Computed properties of Sr2AgCd (P21/m)

This crystal was derived from Sr2AgAl (P21/m) by replacing Al by Cd.

Structure relaxed by r2SCAN in a DFT program. Relaxed separately: the hybrid HSE06, PBEsol and the machine-learned potential PET-OMat-S.

Computing times, on virtual CPUs of a shared AMD EPYC server
Method | k-points | One run
r2SCAN | 7×9×5 | 75 s on 2 CPUs
PBEsol | 7×9×5 | 93 s on 1 CPU
HSE06 | 6×7×4 | 59 s on 8 CPUs
PET-OMat-S | n/a | under 1 s on 1 CPU
One run is the wall time to compute the 8-atom cell from scratch, at fixed geometry with those k-points, plus any analysis of its bands, orbitals and charges, which differs between methods.

HSE06 tends to make a metal's bands too wide and its moments too large, so a GGA is often nearer to measurement. The density of states is a broadened average over interpolated bands, and can be 20% or more from the value at the Fermi level itself.

data_Sr2AgCd
_symmetry_space_group_name_H-M 'P21/m'
_symmetry_Int_Tables_number 11
_cell_length_a 6.543
_cell_length_b 4.771
_cell_length_c 9.231
_cell_angle_alpha 90
_cell_angle_beta 110.39
_cell_angle_gamma 90
loop_
_atom_site_label
_atom_site_fract_x
_atom_site_fract_y
_atom_site_fract_z
Cd1 0.8565 0.25 0.2166
Sr1 0.2201 0.75 0.4323
Sr2 0.2939 0.25 0.0744
Ag1 0.3459 0.25 0.7157

Property | r2SCAN | HSE06 | PBEsol | PET-OMat-S
Formation energy (eV/atom) | −0.297 | −0.270 | −0.277 | −0.320
Volume per atom (Å³) | 33.76 | 34.78 | 32.01 | 34.19
Bulk modulus (GPa) | 27 | n/a | 28 | 24
Density of states at E_F (states/eV per atom) | 0.74 | 0.65 | 0.72 | n/a
Shear modulus (GPa) | 11 | n/a | n/a | 11
Debye temperature from elasticity (K) | 156 | n/a | n/a | 152
Highest phonon at Γ (cm⁻¹) | n/a | n/a | 123 | 112

It has no band gap in r2SCAN. It has none in HSE06 either.

At 0 K, PBEsol finds no imaginary vibration at the zone centre.